Computed properties of Sb2S2Se (Immm)

Sb2S2Se was built from Bi2S2Se (Immm) by replacing Bi by Sb.

How was it computed?
r2SCAN: meta-GGA DFT (VASP), gave the structure
HSE06: hybrid DFT (VASP), at the r2SCAN geometry
PBEsol: plane-wave DFT (VASP), relaxed for itself

Computing times, on virtual CPUs of a shared Intel Xeon server
Method | k-points | One run
r2SCAN (VASP) | 7×7×7 | not given
r2SCAN (GPAW) | 7×7×7 | 7.4 min on 8 CPUs
PBEsol (VASP) | 7×7×7 | not given
revTPSS (VASP) | 7×7×7 | not given
MS-B86bl (VASP) | 7×7×7 | not given
HSE06 (VASP) | 4×4×4 | not given
r2SCAN0 (VASP) | 4×4×4 | not given
One run is the wall time to compute the 5-atom cell from scratch, at fixed geometry with those k-points, plus any analysis of its bands, orbitals and charges, which differs between methods. Semilocal runs correct the energies, forces and stresses of r2SCAN0 (VASP) for a coarse k-mesh, and a single run's time leaves them out.

A machine-learned potential finds that this structure, once disturbed, distorts and gains at least 21 meV per atom. Spin-orbit coupling is left out of the properties listed below, though the crystal holds Sb. The formation energy's elemental references include the S8 molecule.

Where are the atoms?
The crystal is orthorhombic (Immm). Its primitive cell in POSCAR format:
Sb2S2Se
1.0
-3.9826 0 0
0 5.4499 0
1.9913 -2.725 -6.2446
S Se Sb
2 1 2
Direct
0.1871 0.6871 0.3741
0.8129 0.3129 0.6259
0.5 0 0
0.8369 0.8369 0.6737
0.1631 0.1631 0.3263

Sb has 4 S at 2.73 to 2.74 and 2 Se at 2.85 Å.

What is known of its stability?
At 0 K, PBEsol finds almost no stiffness against one strain.

What does the calculation predict?
Property | Method and value
Band gap (eV) | r2SCAN gives 0.06, HSE06 gives 0.26, PBEsol gives 0.00
Formation energy (eV/atom) | r2SCAN gives −0.201, PBEsol gives −0.212
Volume per atom (Å³) | r2SCAN gives 27.11, PBEsol gives 26.40

The r2SCAN gap is so narrow that the bands may be crossed or inverted.

What has been measured?
A sample of this composition has been made, with a cell that fits Pnma (Moustafa et al., 2009).